Relaxed structures: Sc2In2AlN5

In Sc2In2AlN5, every In atom was replaced by Ga or Y. Each began in the structure of Sc2In2AlN5, and the atoms and the lattice relaxed within its symmetry.

Sc2Y2AlN5 (R3m), held on the lattice of Sc2In2AlN5, relaxed in PBEsol (VASP):
{"group": "R3m", "cell": {"a": 3.175, "c": 38.439}, "sites": [["Al", "3a", 0, 0, 0.2016], ["N", "3a", 0, 0, 0.1003], ["N", "3a", 0, 0, 0.2946], ["N", "3a", 0, 0, 0.5071], ["N", "3a", 0, 0, 0.7019], ["N", "3a", 0, 0, 0.8965], ["Sc", "3a", 0, 0, 0.4009], ["Sc", "3a", 0, 0, 0.5952], ["Y", "3a", 0, 0, 0.8038], ["Y", "3a", 0, 0, 0.9981]]}
